Relaxed structures: Ru2Co5Ge2Si2

In Ru2Co5Ge2Si2, a fraction x of the Co atoms was replaced by Pt. Every composition used one cell of 11 atoms with 5 of these sites, and the atoms and the lattice relaxed.

Ru2Co5Ge2Si2 (P3m1), spin-polarized, relaxed in PBEsol (GPAW):
{"group": "P3m1", "cell": {"a": 3.941, "c": 10.144}, "sites": [["Co", "1a", 0, 0, 0.516], ["Co", "1b", "1/3", "2/3", 0.1043], ["Co", "1b", "1/3", "2/3", 0.6344], ["Co", "1b", "1/3", "2/3", 0.8806], ["Co", "1c", "2/3", "1/3", 0.7607], ["Ge", "1a", 0, 0, 0.7568], ["Ge", "1c", "2/3", "1/3", 0.5121], ["Ru", "1b", "1/3", "2/3", 0.3726], ["Ru", "1c", "2/3", "1/3", 0.2056], ["Si", "1a", 0, 0, 0.2784], ["Si", "1c", "2/3", "1/3", 0.9786]]}
